SrAlNbO5 (C2/c)

The starting structure is a calculated one from the Alexandria database (agm005066341).

We optimised the atoms and lattice with plane-wave HSE06 in VASP, keeping the symmetry. We then ran the hybrid ωB97X (VASP) on the result. For comparison we relaxed it with r2SCAN (VASP) and the machine-learned potential SevenNet-0.

Computing times, on virtual CPUs of a shared Intel Xeon server
Method | k-points | One run
HSE06 (VASP) | 3×3×2 | 11 min on 16 CPUs
r2SCAN (VASP) | 5×5×4 | 3.2 min on 6 CPUs
ωB97X (VASP) | 3×3×2 | 8.4 min on 16 CPUs
SevenNet-0 | n/a | under 1 s on 1 CPU
One run is the wall time to compute the 16-atom cell from scratch, at fixed geometry with those k-points, plus any analysis of its bands, orbitals and charges, which differs between methods. Semilocal runs correct the energies, forces and stresses of HSE06 (VASP) for a coarse k-mesh, and a single run's time leaves them out.

ωB97X is a long-range-corrected hybrid that was fitted to molecules, and leaves out a solid's screening. ωB97X typically makes a semiconductor's gap 4.2 eV too wide. The HSE06 k-mesh is coarse, which can put its gap about 0.05 eV off.

The crystal is monoclinic (C2/c). Its primitive cell in extended XYZ format, in Å:
16
Lattice="3.4471 -4.5562 0.0051 3.4471 4.5562 0.0051 -3.1246 0 6.7502" pbc="T T T"
O 1.104 -3.993 5.068
O 2.666 3.993 1.693
O 3.749 -2.706 0.716
O 0.021 2.706 6.044
O 1.583 -2.706 2.669
O 2.186 2.706 4.091
O 3.564 -0.58 2.73
O 0.206 0.58 4.031
O 1.768 -0.58 0.656
O 2.002 0.58 6.105
Al 1.104 1.696 5.068
Al 2.666 -1.696 1.693
Sr 1.104 -1.547 5.068
Sr 2.666 1.547 1.693
Nb -1.562 0 3.375
Nb 0 0 0

Sr has 7 O at 2.45 to 2.71 Å; Nb has 6 O at 1.94 to 2.00 Å; Al has 4 O at 1.77 Å.

Property | Method and value
Band gap (eV) | HSE06 gives 4.82, r2SCAN gives 3.68, ωB97X gives 9.93
Formation energy (eV/atom) | HSE06 gives −3.113, r2SCAN gives −3.272, SevenNet-0 gives −2.932
Volume per atom (Å³) | HSE06 gives 13.26, r2SCAN gives 13.30, SevenNet-0 gives 13.80
Bulk modulus (GPa) | SevenNet-0 gives 107
Harmonic-mean hole mass (m_e) | r2SCAN gives 2.26

In HSE06 the gap is indirect; the conduction edge is mainly Nb d.

At 0 K, SevenNet-0 finds it unstable, with imaginary vibration in a supercell of 64 atoms (down to 38i cm⁻¹).